Relaxed structures: GaAlP2

One point defect at a time was put into GaAlP2: P vacancy (next to 4 Al); Ga vacancy. The perfect cell has 32 atoms. Its lattice was held, and the atoms relaxed.

GaAlP2 (P-4m2), relaxed in LDA (VASP):
{"group": "P-4m2", "cell": {"a": 3.834, "c": 10.833}, "sites": [["Al", "2g", 0, 0.5, 0.626], ["Ga", "2g", 0, 0.5, 0.124], ["P", "1a", 0, 0, 0], ["P", "1d", 0, 0, 0.5], ["P", "2f", 0.5, 0.5, 0.2484]]}

A neutral P vacancy (next to 4 Al) in GaAlP2 (P-4m2), 32-atom cell, spin-polarized, relaxed in LDA (VASP):
{"group": "I-4m2", "cell": {"a": 7.667, "c": 21.667}, "sites": [["Al", "8i", 0, 0.2492, 0.8136], ["Al", "8i", 0, 0.2671, 0.3046], ["Ga", "8i", 0, 0.2442, 0.565], ["Ga", "8i", 0, 0.2528, 0.0614], ["P", "2a", 0, 0, 0], ["P", "2b", 0, 0, 0.5], ["P", "2d", 0, 0.5, 0.75], ["P", "4e", 0, 0, 0.2492], ["P", "4f", 0, 0.5, 0.5036], ["P", "16j", 0.243, 0.2548, 0.3733]]}

A neutral Ga vacancy in GaAlP2 (P-4m2), 32-atom cell, relaxed in LDA (VASP):
{"group": "Imm2", "cell": {"a": 7.667, "b": 7.667, "c": 21.667}, "sites": [["Al", "2a", 0, 0, 0.4354], ["Al", "2a", 0, 0, 0.9389], ["Al", "2b", 0, 0.5, 0.4371], ["Al", "2b", 0, 0.5, 0.9371], ["Al", "8e", 0.2473, 0.2425, 0.5659], ["Ga", "2a", 0, 0, 0.1879], ["Ga", "2b", 0, 0.5, 0.1879], ["Ga", "2b", 0, 0.5, 0.687], ["Ga", "8e", 0.2439, 0.2472, 0.8092], ["P", "4c", 0.2358, 0, 0.6334], ["P", "4c", 0.247, 0.5, 0.8721], ["P", "4c", 0.2483, 0, 0.8739], ["P", "4c", 0.2495, 0, 0.1252], ["P", "4d", 0, 0.2393, 0.7433], ["P", "4d", 0, 0.2483, 0.5001], ["P", "4d", 0, 0.2503, 0.2501], ["P", "4d", 0, 0.2531, 0.002]]}
